Relaxed structures: NpO2

In NpO2, every Np atom was replaced by Zr, Ce or Hf. Each began in the structure of NpO2, and the atoms and the lattice relaxed within its symmetry.

NpO2 (Fm-3m), spin-polarized, relaxed in PBEsol (VASP):
{"group": "Fm-3m", "cell": {"a": 5.321}, "sites": [["Np", "4a", 0, 0, 0], ["O", "8c", 0.25, 0.25, 0.25]]}

NpO2 (Fm-3m), spin-polarized, relaxed in rVV10+U (our DFT code):
{"group": "Fm-3m", "cell": {"a": 5.516}, "sites": [["Np", "4a", 0, 0, 0], ["O", "8c", 0.25, 0.25, 0.25]]}

NpO2 (Fm-3m), spin-polarized, relaxed in r2SCAN-L (VASP):
{"group": "Fm-3m", "cell": {"a": 5.433}, "sites": [["Np", "4a", 0, 0, 0], ["O", "8c", 0.25, 0.25, 0.25]]}

NpO2 (Fm-3m), spin-polarized, relaxed in HSEsol (our DFT code):
{"group": "Fm-3m", "cell": {"a": 5.371}, "sites": [["Np", "4a", 0, 0, 0], ["O", "8c", 0.25, 0.25, 0.25]]}

NpO2 (Fm-3m), spin-polarized, relaxed in HSE06 (our DFT code):
{"group": "Fm-3m", "cell": {"a": 5.411}, "sites": [["Np", "4a", 0, 0, 0], ["O", "8c", 0.25, 0.25, 0.25]]}

ZrO2 (Fm-3m), unstable to distortion according to a learned potential, relaxed in rVV10+U (our DFT code):
{"group": "Fm-3m", "cell": {"a": 5.142}, "sites": [["O", "8c", 0.25, 0.25, 0.25], ["Zr", "4a", 0, 0, 0]]}

ZrO2 (Fm-3m), unstable to distortion according to a learned potential, relaxed in r2SCAN-L (VASP):
{"group": "Fm-3m", "cell": {"a": 5.096}, "sites": [["O", "8c", 0.25, 0.25, 0.25], ["Zr", "4a", 0, 0, 0]]}

ZrO2 (Fm-3m), unstable to distortion according to a learned potential, relaxed in HSEsol (our DFT code):
{"group": "Fm-3m", "cell": {"a": 5.037}, "sites": [["O", "8c", 0.25, 0.25, 0.25], ["Zr", "4a", 0, 0, 0]]}

CeO2 (Fm-3m), relaxed in rVV10+U (our DFT code):
{"group": "Fm-3m", "cell": {"a": 5.504}, "sites": [["Ce", "4a", 0, 0, 0], ["O", "8c", 0.25, 0.25, 0.25]]}

CeO2 (Fm-3m), relaxed in r2SCAN-L (VASP):
{"group": "Fm-3m", "cell": {"a": 5.447}, "sites": [["Ce", "4a", 0, 0, 0], ["O", "8c", 0.25, 0.25, 0.25]]}

CeO2 (Fm-3m), relaxed in HSEsol (our DFT code):
{"group": "Fm-3m", "cell": {"a": 5.357}, "sites": [["Ce", "4a", 0, 0, 0], ["O", "8c", 0.25, 0.25, 0.25]]}

HfO2 (Fm-3m), unstable to distortion according to a learned potential, relaxed in rVV10+U (our DFT code):
{"group": "Fm-3m", "cell": {"a": 5.12}, "sites": [["Hf", "4a", 0, 0, 0], ["O", "8c", 0.25, 0.25, 0.25]]}

HfO2 (Fm-3m), unstable to distortion according to a learned potential, relaxed in r2SCAN-L (VASP):
{"group": "Fm-3m", "cell": {"a": 5.044}, "sites": [["Hf", "4a", 0, 0, 0], ["O", "8c", 0.25, 0.25, 0.25]]}

HfO2 (Fm-3m), unstable to distortion according to a learned potential, relaxed in HSEsol (our DFT code):
{"group": "Fm-3m", "cell": {"a": 5.021}, "sites": [["Hf", "4a", 0, 0, 0], ["O", "8c", 0.25, 0.25, 0.25]]}

HfO2 (Fm-3m), held on the lattice of NpO2, relaxed in PBEsol (VASP):
{"group": "Fm-3m", "cell": {"a": 5.321}, "sites": [["Hf", "4a", 0, 0, 0], ["O", "8c", 0.25, 0.25, 0.25]]}

HfO2 (Fm-3m), held on the lattice of NpO2, relaxed in rVV10+U (our DFT code):
{"group": "Fm-3m", "cell": {"a": 5.516}, "sites": [["Hf", "4a", 0, 0, 0], ["O", "8c", 0.25, 0.25, 0.25]]}

HfO2 (Fm-3m), held on the lattice of NpO2, relaxed in r2SCAN (our DFT code):
{"group": "Fm-3m", "cell": {"a": 5.429}, "sites": [["Hf", "4a", 0, 0, 0], ["O", "8c", 0.25, 0.25, 0.25]]}

HfO2 (Fm-3m), held on the lattice of NpO2, relaxed in r2SCAN-L (VASP):
{"group": "Fm-3m", "cell": {"a": 5.433}, "sites": [["Hf", "4a", 0, 0, 0], ["O", "8c", 0.25, 0.25, 0.25]]}

HfO2 (Fm-3m), held on the lattice of NpO2, relaxed in HSEsol (our DFT code):
{"group": "Fm-3m", "cell": {"a": 5.371}, "sites": [["Hf", "4a", 0, 0, 0], ["O", "8c", 0.25, 0.25, 0.25]]}

HfO2 (Fm-3m), held on the lattice of NpO2, relaxed in HSE06 (our DFT code):
{"group": "Fm-3m", "cell": {"a": 5.411}, "sites": [["Hf", "4a", 0, 0, 0], ["O", "8c", 0.25, 0.25, 0.25]]}
